Relaxed structures: Hf2RhCu3Al2

In Hf2RhCu3Al2, every Hf atom was replaced by Ti, Zr or Nb. Each began in the structure of Hf2RhCu3Al2, and the atoms and the lattice relaxed within its symmetry.

Hf2RhCu3Al2 (P3m1), relaxed in HSE06:
{"group": "P3m1", "cell": {"a": 4.205, "c": 8.147}, "sites": [["Al", "1c", "2/3", "1/3", 0.2524], ["Al", "1c", "2/3", "1/3", 0.7571], ["Cu", "1a", 0, 0, 0.66], ["Cu", "1b", "1/3", "2/3", 0.1521], ["Cu", "1b", "1/3", "2/3", 0.8319], ["Hf", "1a", 0, 0, 0.9932], ["Hf", "1b", "1/3", "2/3", 0.4886], ["Rh", "1a", 0, 0, 0.3258]]}

Ti2RhCu3Al2 (P3m1), relaxed in PBEsol:
{"group": "P3m1", "cell": {"a": 4.111, "c": 7.692}, "sites": [["Al", "1c", "2/3", "1/3", 0.2437], ["Al", "1c", "2/3", "1/3", 0.7576], ["Cu", "1a", 0, 0, 0.6645], ["Cu", "1b", "1/3", "2/3", 0.1493], ["Cu", "1b", "1/3", "2/3", 0.8308], ["Rh", "1a", 0, 0, 0.3319], ["Ti", "1a", 0, 0, 0.9951], ["Ti", "1b", "1/3", "2/3", 0.4882]]}

Ti2RhCu3Al2 (P3m1), relaxed in HSE06:
{"group": "P3m1", "cell": {"a": 4.139, "c": 7.741}, "sites": [["Al", "1c", "2/3", "1/3", 0.251], ["Al", "1c", "2/3", "1/3", 0.7596], ["Cu", "1a", 0, 0, 0.6631], ["Cu", "1b", "1/3", "2/3", 0.1487], ["Cu", "1b", "1/3", "2/3", 0.8298], ["Rh", "1a", 0, 0, 0.3284], ["Ti", "1a", 0, 0, 0.9958], ["Ti", "1b", "1/3", "2/3", 0.4847]]}

Zr2RhCu3Al2 (P3m1), relaxed in PBEsol:
{"group": "P3m1", "cell": {"a": 4.197, "c": 8.076}, "sites": [["Al", "1c", "2/3", "1/3", 0.2473], ["Al", "1c", "2/3", "1/3", 0.7544], ["Cu", "1a", 0, 0, 0.6614], ["Cu", "1b", "1/3", "2/3", 0.153], ["Cu", "1b", "1/3", "2/3", 0.8328], ["Rh", "1a", 0, 0, 0.3278], ["Zr", "1a", 0, 0, 0.9925], ["Zr", "1b", "1/3", "2/3", 0.4919]]}

Zr2RhCu3Al2 (P3m1), relaxed in HSE06:
{"group": "P3m1", "cell": {"a": 4.224, "c": 8.166}, "sites": [["Al", "1c", "2/3", "1/3", 0.2533], ["Al", "1c", "2/3", "1/3", 0.7557], ["Cu", "1a", 0, 0, 0.6599], ["Cu", "1b", "1/3", "2/3", 0.1534], ["Cu", "1b", "1/3", "2/3", 0.8319], ["Rh", "1a", 0, 0, 0.3248], ["Zr", "1a", 0, 0, 0.9927], ["Zr", "1b", "1/3", "2/3", 0.4894]]}

Nb2RhCu3Al2 (P3m1), relaxed in PBEsol:
{"group": "P3m1", "cell": {"a": 4.122, "c": 7.823}, "sites": [["Al", "1c", "2/3", "1/3", 0.2375], ["Al", "1c", "2/3", "1/3", 0.7565], ["Cu", "1a", 0, 0, 0.6606], ["Cu", "1b", "1/3", "2/3", 0.1527], ["Cu", "1b", "1/3", "2/3", 0.8353], ["Nb", "1a", 0, 0, 0.9932], ["Nb", "1b", "1/3", "2/3", 0.492], ["Rh", "1a", 0, 0, 0.3333]]}

Nb2RhCu3Al2 (P3m1), relaxed in HSE06:
{"group": "P3m1", "cell": {"a": 4.145, "c": 7.851}, "sites": [["Al", "1c", "2/3", "1/3", 0.2413], ["Al", "1c", "2/3", "1/3", 0.76], ["Cu", "1a", 0, 0, 0.6599], ["Cu", "1b", "1/3", "2/3", 0.1518], ["Cu", "1b", "1/3", "2/3", 0.8343], ["Nb", "1a", 0, 0, 0.9939], ["Nb", "1b", "1/3", "2/3", 0.489], ["Rh", "1a", 0, 0, 0.3309]]}

Nb2RhCu3Al2 (P3m1), held on the lattice of Hf2RhCu3Al2, relaxed in r2SCAN:
{"group": "P3m1", "cell": {"a": 4.185, "c": 8.114}, "sites": [["Al", "1c", "2/3", "1/3", 0.2359], ["Al", "1c", "2/3", "1/3", 0.7625], ["Cu", "1a", 0, 0, 0.6606], ["Cu", "1b", "1/3", "2/3", 0.1517], ["Cu", "1b", "1/3", "2/3", 0.8343], ["Nb", "1a", 0, 0, 0.9937], ["Nb", "1b", "1/3", "2/3", 0.4878], ["Rh", "1a", 0, 0, 0.3345]]}

Nb2RhCu3Al2 (P3m1), held on the lattice of Hf2RhCu3Al2, relaxed in PBEsol:
{"group": "P3m1", "cell": {"a": 4.176, "c": 8.041}, "sites": [["Al", "1c", "2/3", "1/3", 0.2385], ["Al", "1c", "2/3", "1/3", 0.7595], ["Cu", "1a", 0, 0, 0.6597], ["Cu", "1b", "1/3", "2/3", 0.1523], ["Cu", "1b", "1/3", "2/3", 0.8353], ["Nb", "1a", 0, 0, 0.9936], ["Nb", "1b", "1/3", "2/3", 0.4888], ["Rh", "1a", 0, 0, 0.3335]]}

Nb2RhCu3Al2 (P3m1), held on the lattice of Hf2RhCu3Al2, relaxed in HSE06:
{"group": "P3m1", "cell": {"a": 4.205, "c": 8.148}, "sites": [["Al", "1c", "2/3", "1/3", 0.2417], ["Al", "1c", "2/3", "1/3", 0.7672], ["Cu", "1a", 0, 0, 0.6589], ["Cu", "1b", "1/3", "2/3", 0.1507], ["Cu", "1b", "1/3", "2/3", 0.8342], ["Nb", "1a", 0, 0, 0.9942], ["Nb", "1b", "1/3", "2/3", 0.483], ["Rh", "1a", 0, 0, 0.3314]]}
